Relaxed structures: Cu2CdGeS3Se

In Cu2CdGeS3Se, every Cu atom was replaced by Li, Ag or Au. Each began in the structure of Cu2CdGeS3Se, and the atoms and the lattice relaxed within its symmetry.

Cu2CdGeS3Se (Cm), relaxed in optPBE-vdW (VASP):
{"group": "Cm", "cell": {"a": 7.999, "b": 7.985, "c": 6.696, "beta": 126.11}, "sites": [["Cd", "2a", 0.0084, 0.5, 0.5199], ["Cu", "4b", 0.4978, 0.2653, 0.9987], ["Ge", "2a", 0.0153, 0, 0.5164], ["S", "2a", 0.1086, 0, 0.2509], ["S", "4b", 0.1423, 0.2266, 0.7811], ["Se", "2a", 0.1406, 0.5, 0.2349]]}

Li2CdGeS3Se (Cm), relaxed in optPBE-vdW (VASP):
{"group": "Cm", "cell": {"a": 8.066, "b": 7.988, "c": 6.868, "beta": 125.42}, "sites": [["Cd", "2a", 0.0065, 0.5, 0.5166], ["Ge", "2a", 0.0144, 0, 0.516], ["Li", "4b", 0.5, 0.2636, 0.0011], ["S", "2a", 0.113, 0, 0.2682], ["S", "4b", 0.1345, 0.2232, 0.7656], ["Se", "2a", 0.1503, 0.5, 0.2476]]}

Ag2CdGeS3Se (Cm), relaxed in optPBE-vdW (VASP):
{"group": "Cm", "cell": {"a": 8.208, "b": 8.077, "c": 7.214, "beta": 124.0}, "sites": [["Ag", "4b", 0.4936, 0.2705, 0.9999], ["Cd", "2a", 0.0133, 0.5, 0.5153], ["Ge", "2a", 0.0156, 0, 0.5163], ["S", "2a", 0.13, 0, 0.2933], ["S", "4b", 0.1228, 0.2249, 0.747], ["Se", "2a", 0.1613, 0.5, 0.2631]]}

Au2CdGeS3Se (Cm), relaxed in optPBE-vdW (VASP):
{"group": "Cm", "cell": {"a": 8.381, "b": 8.029, "c": 7.194, "beta": 124.92}, "sites": [["Au", "4b", 0.0845, 0.1961, 0.02], ["Cd", "2a", 0.4385, 0.5, 0.5173], ["Ge", "2a", 0.4746, 0, 0.5106], ["S", "2a", 0.1373, 0, 0.3047], ["S", "4b", 0.1269, 0.2718, 0.7356], ["Se", "2a", 0.0557, 0.5, 0.2381]]}
